Relaxed structures: W2MoSi5C8

The amount of N in W2MoSi5C8 was varied, by putting it in place of one C atom (site 7 of 8) in cells of 64 and 16 atoms. In each cell the atoms and the lattice relaxed.

N substituting for C (site 7 of 8) in W2MoSi5C8 (R3m), 3.12% N, relaxed in r2SCAN:
{"group": "R3m", "cell": {"a": 6.182, "c": 65.306}, "sites": [["C", "3a", 0, 0, 0.0991], ["C", "3a", 0, 0, 0.3466], ["C", "3a", 0, 0, 0.4708], ["C", "3a", 0, 0, 0.5477], ["C", "3a", 0, 0, 0.7183], ["C", "3a", 0, 0, 0.8425], ["C", "3a", 0, 0, 0.9662], ["C", "9b", 0, 0.5, 0.4708], ["C", "9b", 0.0002, 0.5001, 0.0991], ["C", "9b", 0.0002, 0.5001, 0.3468], ["C", "9b", 0.0006, 0.5003, 0.5478], ["C", "9b", 0.1667, 0.3334, 0.0517], ["C", "9b", 0.1667, 0.3335, 0.1759], ["C", "9b", 0.167, 0.3341, 0.2995], ["C", "9b", 0.1681, 0.3362, 0.5939], ["Mo", "3a", 0, 0, 0.999], ["Mo", "9b", 0.1672, 0.3344, 0.3324], ["N", "3a", 0, 0, 0.2642], ["Si", "3a", 0, 0, 0.1282], ["Si", "3a", 0, 0, 0.2918], ["Si", "3a", 0, 0, 0.3764], ["Si", "3a", 0, 0, 0.5], ["Si", "3a", 0, 0, 0.872], ["Si", "9b", 0, 0.5, 0.5], ["Si", "9b", 0, 0.5, 0.1282], ["Si", "9b", 0.0001, 0.5, 0.3765], ["Si", "9b", 0.0012, 0.5006, 0.872], ["Si", "9b", 0.1668, 0.3335, 0.6243], ["W", "3a", 0, 0, 0.5801], ["W", "3a", 0, 0, 0.7511], ["W", "9b", 0.0002, 0.5001, 0.751], ["W", "9b", 0.1749, 0.3499, 0.9135]]}

N substituting for C (site 7 of 8) in W2MoSi5C8 (R3m), 3.12% N, relaxed in PBEsol:
{"group": "R3m", "cell": {"a": 6.165, "c": 65.209}, "sites": [["C", "3a", 0, 0, 0.099], ["C", "3a", 0, 0, 0.3466], ["C", "3a", 0, 0, 0.4708], ["C", "3a", 0, 0, 0.548], ["C", "3a", 0, 0, 0.7184], ["C", "3a", 0, 0, 0.8426], ["C", "3a", 0, 0, 0.9664], ["C", "9b", 0, 0.5, 0.4708], ["C", "9b", 0.0001, 0.5, 0.099], ["C", "9b", 0.0001, 0.5, 0.7184], ["C", "9b", 0.0007, 0.5004, 0.5479], ["C", "9b", 0.0007, 0.5004, 0.3467], ["C", "9b", 0.1667, 0.3335, 0.176], ["C", "9b", 0.1669, 0.3339, 0.2996], ["C", "9b", 0.1689, 0.3378, 0.5941], ["Mo", "3a", 0, 0, 0.9988], ["Mo", "9b", 0.0003, 0.5001, 0.9989], ["N", "3a", 0, 0, 0.2639], ["Si", "3a", 0, 0, 0.1282], ["Si", "3a", 0, 0, 0.2917], ["Si", "3a", 0, 0, 0.3764], ["Si", "3a", 0, 0, 0.5001], ["Si", "3a", 0, 0, 0.8721], ["Si", "9b", 0, 0.5, 0.1282], ["Si", "9b", 0, 0.5, 0.5001], ["Si", "9b", 0.0001, 0.5, 0.3763], ["Si", "9b", 0.001, 0.5005, 0.8721], ["Si", "9b", 0.1668, 0.3335, 0.6244], ["W", "3a", 0, 0, 0.5802], ["W", "3a", 0, 0, 0.7509], ["W", "9b", 0.0005, 0.5002, 0.7509], ["W", "9b", 0.1741, 0.3482, 0.9135]]}

N substituting for C (site 7 of 8) in W2MoSi5C8 (R3m), 12.5% N, relaxed in r2SCAN:
16
Lattice="1.5342 2.6574 0 -1.5342 2.6574 0 0 -1.7716 21.8318" pbc="T T T"
C 0 1.772 0.866
Si 0 1.772 2.814
C 0 3.543 3.368
W 0 3.543 5.509
C 0 0 6.483
Si 0 0 8.395
C 0 1.772 8.99
Si 0 1.772 10.914
C 0 3.543 11.505
Si 0 3.543 13.444
C 0 1.772 14.017
W 0 1.772 16.108
N 0 0 17.288
Si 0 0 19.055
C 0 3.543 19.653
Mo 0 3.543 21.768

N substituting for C (site 7 of 8) in W2MoSi5C8 (R3m), 12.5% N, relaxed in PBEsol:
16
Lattice="1.5311 2.652 0 -1.5311 2.652 0 0 -1.768 21.7838" pbc="T T T"
C 0 1.768 0.857
Si 0 1.768 2.801
C 0 3.536 3.364
W 0 3.536 5.488
C 0 0 6.467
Si 0 0 8.376
C 0 1.768 8.975
Si 0 1.768 10.895
C 0 3.536 11.491
Si 0 3.536 13.423
C 0 1.768 14.014
W 0 1.768 16.098
N 0 0 17.222
Si 0 0 19.014
C 0 3.536 19.595
Mo 0 3.536 21.703
